Relaxed structures: Zr4TiZn

Films of Zr4TiZn with (110) faces were cut to different thicknesses. Each has the bulk's composition, and bare surfaces. The in-plane lattice was held at the bulk's, and all atoms relaxed.

Zr4TiZn (P4/mmm), relaxed in PBEsol (VASP):
{"group": "P4/mmm", "cell": {"a": 3.079, "c": 12.601}, "sites": [["Ti", "1a", 0, 0, 0], ["Zn", "1d", 0.5, 0.5, 0.5], ["Zr", "2g", 0, 0, 0.3475], ["Zr", "2h", 0.5, 0.5, 0.1629]]}

The (110) surface of Zr4TiZn (P4/mmm), 4.4 Å film, relaxed in r2SCAN (VASP):
12
Lattice="12.5918 0 0 0 4.4449 0 0 0 15.1769" pbc="T T F"
Zr 4.285 2.222 6.542
Zr 8.307 2.222 6.542
Zr 2.067 0 6.567
Zr 10.525 0 6.567
Zn 6.296 0 6.708
Ti 0 2.222 6.744
Ti 0 0 8.433
Zn 6.296 2.222 8.469
Zr 4.285 0 8.635
Zr 8.307 0 8.635
Zr 2.067 2.222 8.61
Zr 10.525 2.222 8.61

The (110) surface of Zr4TiZn (P4/mmm), 4.4 Å film, relaxed in PBEsol (VASP):
12
Lattice="12.6014 0 0 0 4.3537 0 0 0 15.1769" pbc="T T F"
Zr 2.056 0 6.57
Zr 10.545 0 6.57
Zr 4.264 2.177 6.554
Zr 8.337 2.177 6.554
Zn 6.301 0 6.729
Ti 0 2.177 6.746
Ti 0 0 8.431
Zn 6.301 2.177 8.448
Zr 4.264 0 8.623
Zr 8.337 0 8.623
Zr 2.056 2.177 8.607
Zr 10.545 2.177 8.607

The (110) surface of Zr4TiZn (P4/mmm), 6.5 Å film, relaxed in r2SCAN (VASP):
18
Lattice="12.5918 0 0 0 4.4449 0 0 0 17.3538" pbc="T T F"
Zn 6.296 0 6.335
Zr 4.513 2.222 6.475
Zr 8.079 2.222 6.475
Zr 2.172 0 6.651
Zr 10.42 0 6.651
Ti 0 2.222 6.828
Ti 0 0 8.677
Zr 4.501 0 8.677
Zr 8.091 0 8.677
Zr 2.175 2.222 8.677
Zn 6.296 2.222 8.677
Zr 10.417 2.222 8.677
Ti 0 2.222 10.526
Zr 2.172 0 10.703
Zr 10.42 0 10.703
Zr 4.513 2.222 10.879
Zr 8.079 2.222 10.879
Zn 6.296 0 11.018

The (110) surface of Zr4TiZn (P4/mmm), 6.5 Å film, relaxed in PBEsol (VASP):
18
Lattice="12.6014 0 0 0 4.3537 0 0 0 17.3538" pbc="T T F"
Zn 6.301 0 6.504
Zr 4.44 2.177 6.528
Zr 8.161 2.177 6.528
Zr 2.122 0 6.642
Zr 10.479 0 6.642
Ti 0 2.177 6.815
Ti 0 0 8.677
Zr 4.42 0 8.677
Zr 8.181 0 8.677
Zr 2.127 2.177 8.677
Zn 6.301 2.177 8.677
Zr 10.474 2.177 8.677
Ti 0 2.177 10.539
Zr 2.122 0 10.712
Zr 10.479 0 10.712
Zn 6.301 0 10.85
Zr 4.44 2.177 10.826
Zr 8.161 2.177 10.826

The (110) surface of Zr4TiZn (P4/mmm), 8.7 Å film, relaxed in r2SCAN (VASP):
24
Lattice="12.5918 0 0 0 4.4449 0 0 0 19.5306" pbc="T T F"
Zr 2.18 0 6.446
Zr 10.412 0 6.446
Ti 0 2.222 6.512
Zr 4.453 2.222 6.521
Zr 8.139 2.222 6.521
Zn 6.296 0 6.562
Ti 0 0 8.29
Zr 1.947 2.222 8.574
Zr 10.645 2.222 8.574
Zr 4.286 0 8.652
Zr 8.306 0 8.652
Zn 6.296 2.222 8.676
Zn 6.296 0 10.854
Zr 4.286 2.222 10.879
Zr 8.306 2.222 10.879
Zr 1.947 0 10.956
Zr 10.645 0 10.956
Ti 0 2.222 11.241
Ti 0 0 13.018
Zr 4.453 0 13.009
Zr 8.139 0 13.009
Zn 6.296 2.222 12.969
Zr 2.18 2.222 13.084
Zr 10.412 2.222 13.084

The (110) surface of Zr4TiZn (P4/mmm), 8.7 Å film, relaxed in PBEsol (VASP):
24
Lattice="12.6014 0 0 0 4.3537 0 0 0 19.5306" pbc="T T F"
Zr 4.421 2.177 6.544
Zr 8.181 2.177 6.544
Zr 2.144 0 6.557
Zn 6.301 0 6.599
Zr 10.457 0 6.557
Ti 0 2.177 6.654
Ti 0 0 8.483
Zr 1.973 2.177 8.646
Zr 10.629 2.177 8.646
Zr 4.318 0 8.656
Zr 8.283 0 8.656
Zn 6.301 2.177 8.68
Zr 1.973 0 10.884
Zn 6.301 0 10.851
Zr 10.629 0 10.884
Zr 4.318 2.177 10.874
Zr 8.283 2.177 10.874
Ti 0 2.177 11.047
Ti 0 0 12.876
Zn 6.301 2.177 12.932
Zr 4.421 0 12.987
Zr 8.181 0 12.987
Zr 2.144 2.177 12.973
Zr 10.457 2.177 12.973
